Computed properties of Cu4In7Sb (R3m)

Cu4In7Sb was modelled from Au4In7Sb (R3m; itself made from AuIn2 by substitution) by replacing Au by Cu.

PBE: plane-wave DFT (VASP), gave the structure
SevenNet-0: machine-learned potential, relaxed for itself

Computing times, on virtual CPUs of a shared server
Method | k-points | Work | Runs | Total CPU time
PBE (VASP) | 7×7×7 | 5 cells of 12 atoms, relaxed | 26 | 8.5 h
SevenNet-0 | n/a | 5 cells of 12 atoms, relaxed, some with phonons and elastic constants | 392 | 5.3 min
This crystal was computed as one of a series. A total includes any relaxation, mostly from another method's geometry, and further runs for band edges, spin states, other properties or references, whose cells and meshes can differ.

The density of states is a broadened average over interpolated bands, and can be 20% or more from the value at the Fermi level itself.

The crystal is trigonal (R3m). Its primitive cell in POSCAR format:
Cu4In7Sb
1.0
2.2677 3.9278 0
-2.2677 3.9278 0
0 -2.6185 14.9144
In Sb Cu
7 1 4
Direct
0.9352 0.9352 0.8057
0.1875 0.1875 0.5626
0.5616 0.5616 0.6849
0.4376 0.4376 0.3128
0.8128 0.8128 0.4384
0.6896 0.6896 0.0689
0.0631 0.0631 0.1894
0.3122 0.3122 0.9365
0.9993 0.9993 0.9979
0.2502 0.2502 0.7506
0.4999 0.4999 0.4996
0.7509 0.7509 0.2527

Property | Method and value
Formation energy (eV/atom) | PBE gives −0.009, SevenNet-0 gives 0.001
Volume per atom (Å³) | PBE gives 22.14, SevenNet-0 gives 22.23
Bulk modulus (GPa) | SevenNet-0 gives 56
Density of states within 0.4 eV of E_F (states/eV per atom) | PBE gives 0.35

It has no band gap in PBE.

At 0 K, SevenNet-0 finds no imaginary vibration in a supercell of 48 atoms.